Relaxed structures: Mg4IrRhSn2

In Mg4IrRhSn2, every Rh atom was replaced by Cu, Ag or Au. Each began in the structure of Mg4IrRhSn2, and the atoms and the lattice relaxed within its symmetry.

Mg4IrRhSn2 (P-6m2), relaxed in rVV10 (VASP):
{"group": "P-6m2", "cell": {"a": 4.612, "c": 8.641}, "sites": [["Ir", "1d", "1/3", "2/3", 0.5], ["Mg", "2g", 0, 0, 0.3255], ["Mg", "2h", "1/3", "2/3", 0.1758], ["Rh", "1a", 0, 0, 0], ["Sn", "1e", "2/3", "1/3", 0], ["Sn", "1f", "2/3", "1/3", 0.5]]}

Mg4IrRhSn2 (P-6m2), relaxed in MS-PBEl (VASP):
{"group": "P-6m2", "cell": {"a": 4.542, "c": 8.642}, "sites": [["Ir", "1d", "1/3", "2/3", 0.5], ["Mg", "2g", 0, 0, 0.3273], ["Mg", "2h", "1/3", "2/3", 0.1749], ["Rh", "1a", 0, 0, 0], ["Sn", "1e", "2/3", "1/3", 0], ["Sn", "1f", "2/3", "1/3", 0.5]]}

Mg4IrCuSn2 (P-6m2), relaxed in PBEsol (our DFT code):
{"group": "P-6m2", "cell": {"a": 4.538, "c": 8.548}, "sites": [["Cu", "1a", 0, 0, 0], ["Ir", "1d", "1/3", "2/3", 0.5], ["Mg", "2g", 0, 0, 0.3335], ["Mg", "2h", "1/3", "2/3", 0.1818], ["Sn", "1e", "2/3", "1/3", 0], ["Sn", "1f", "2/3", "1/3", 0.5]]}

Mg4IrCuSn2 (P-6m2), relaxed in rVV10 (VASP):
{"group": "P-6m2", "cell": {"a": 4.635, "c": 8.604}, "sites": [["Cu", "1a", 0, 0, 0], ["Ir", "1d", "1/3", "2/3", 0.5], ["Mg", "2g", 0, 0, 0.3319], ["Mg", "2h", "1/3", "2/3", 0.1815], ["Sn", "1e", "2/3", "1/3", 0], ["Sn", "1f", "2/3", "1/3", 0.5]]}

Mg4IrCuSn2 (P-6m2), relaxed in MS-PBEl (VASP):
{"group": "P-6m2", "cell": {"a": 4.557, "c": 8.619}, "sites": [["Cu", "1a", 0, 0, 0], ["Ir", "1d", "1/3", "2/3", 0.5], ["Mg", "2g", 0, 0, 0.3343], ["Mg", "2h", "1/3", "2/3", 0.1819], ["Sn", "1e", "2/3", "1/3", 0], ["Sn", "1f", "2/3", "1/3", 0.5]]}

Mg4IrAgSn2 (P-6m2), relaxed in PBEsol (our DFT code):
{"group": "P-6m2", "cell": {"a": 4.61, "c": 8.66}, "sites": [["Ag", "1a", 0, 0, 0], ["Ir", "1d", "1/3", "2/3", 0.5], ["Mg", "2g", 0, 0, 0.3376], ["Mg", "2h", "1/3", "2/3", 0.1866], ["Sn", "1e", "2/3", "1/3", 0], ["Sn", "1f", "2/3", "1/3", 0.5]]}

Mg4IrAgSn2 (P-6m2), relaxed in rVV10 (VASP):
{"group": "P-6m2", "cell": {"a": 4.711, "c": 8.746}, "sites": [["Ag", "1a", 0, 0, 0], ["Ir", "1d", "1/3", "2/3", 0.5], ["Mg", "2g", 0, 0, 0.3366], ["Mg", "2h", "1/3", "2/3", 0.1875], ["Sn", "1e", "2/3", "1/3", 0], ["Sn", "1f", "2/3", "1/3", 0.5]]}

Mg4IrAgSn2 (P-6m2), relaxed in MS-PBEl (VASP):
{"group": "P-6m2", "cell": {"a": 4.628, "c": 8.73}, "sites": [["Ag", "1a", 0, 0, 0], ["Ir", "1d", "1/3", "2/3", 0.5], ["Mg", "2g", 0, 0, 0.338], ["Mg", "2h", "1/3", "2/3", 0.1865], ["Sn", "1e", "2/3", "1/3", 0], ["Sn", "1f", "2/3", "1/3", 0.5]]}

Mg4IrAuSn2 (P-6m2), unstable to distortion according to a learned potential, relaxed in PBEsol (our DFT code):
{"group": "P-6m2", "cell": {"a": 4.612, "c": 8.593}, "sites": [["Au", "1a", 0, 0, 0], ["Ir", "1d", "1/3", "2/3", 0.5], ["Mg", "2g", 0, 0, 0.3359], ["Mg", "2h", "1/3", "2/3", 0.1864], ["Sn", "1e", "2/3", "1/3", 0], ["Sn", "1f", "2/3", "1/3", 0.5]]}

Mg4IrAuSn2 (P-6m2), unstable to distortion according to a learned potential, relaxed in rVV10 (VASP):
{"group": "P-6m2", "cell": {"a": 4.722, "c": 8.664}, "sites": [["Au", "1a", 0, 0, 0], ["Ir", "1d", "1/3", "2/3", 0.5], ["Mg", "2g", 0, 0, 0.335], ["Mg", "2h", "1/3", "2/3", 0.1872], ["Sn", "1e", "2/3", "1/3", 0], ["Sn", "1f", "2/3", "1/3", 0.5]]}

Mg4IrAuSn2 (P-6m2), unstable to distortion according to a learned potential, relaxed in MS-PBEl (VASP):
{"group": "P-6m2", "cell": {"a": 4.623, "c": 8.66}, "sites": [["Au", "1a", 0, 0, 0], ["Ir", "1d", "1/3", "2/3", 0.5], ["Mg", "2g", 0, 0, 0.3361], ["Mg", "2h", "1/3", "2/3", 0.1859], ["Sn", "1e", "2/3", "1/3", 0], ["Sn", "1f", "2/3", "1/3", 0.5]]}
